TiCrAu10 (Pmmm)

This crystal was built from CrAu5 (Cmmm) by making a 1 + 1 superlattice of Cr and Ti (100) planes.

The geometry is from r2SCAN (VASP, 450 eV cutoff) under symmetry constraints. Values from PBEsol (VASP) and the machine-learned potential PET-OMat-S follow a separate relaxation.

Computing times, on virtual CPUs of a shared Intel Xeon server
Method | k-points | One run
r2SCAN (VASP) | 8×8×3 | not given
r2SCAN (GPAW) | 8×8×3 | 17 min on 8 CPUs
PBEsol (VASP) | 8×8×3 | not given
MS0 (VASP) | 8×8×3 | not given
PET-OMat-S | n/a | under 1 s on 1 CPU
PBEsol+DMFT (w2dynamics) | 8×8×4 | not given
One run is the wall time to compute the 12-atom cell from scratch, at fixed geometry with those k-points, plus any analysis of its bands, orbitals and charges, which differs between methods. DMFT's k-points and times are for primitive cells, which can have fewer atoms, and one run covers its bands and all the iterations of its loop.

r2SCAN tends to overstate a metal's moments. The density of states is a broadened average over interpolated bands, and can be 20% or more from the value at the Fermi level itself. The spins were started parallel, and another order may lie lower.

The crystal is orthorhombic (Pmmm). Its primitive cell in POSCAR format:
TiCrAu10
1.0
0 4.0042 0
0 0 4.1682
12.4362 0 0
Ti Cr Au
1 1 10
Direct
0 0 0
0 0.5 0.5
0.5 0 0.5
0.5 0.5 0
0 0 0.3363
0 0.5 0.8377
0 0 0.6637
0 0.5 0.1623
0.5 0 0.1628
0.5 0.5 0.6627
0.5 0 0.8372
0.5 0.5 0.3373

Property | r2SCAN | PBEsol | PET-OMat-S
Formation energy (eV/atom) | −0.119 | −0.066 | −0.089
Spin moment per atom (μB) | 0.43 | 0.36 | n/a
Volume per atom (Å³) | 17.30 | 16.67 | 17.56
Bulk modulus (GPa) | n/a | n/a | 127
Density of states within 0.4 eV of E_F (states/eV per atom) | 0.49 | 0.61 | n/a

It has no band gap in r2SCAN, and the states at the Fermi level are mainly Ti d and Au d. Dynamical mean-field theory (PBEsol+DMFT in w2dynamics; U = 4.5 eV and J = 0.7 eV on Cr d; U = 3.7 eV and J = 0.57 eV on Ti d) describes the paramagnet at 600 K. Such results depend on U and J. The paramagnet is a metal whose carriers scatter off the localised d electrons of Cr, so no mass enhancement is given. It has unscreened d moments of up to 4.5 μB.

At 0 K, PET-OMat-S finds no imaginary vibration in a supercell of 48 atoms.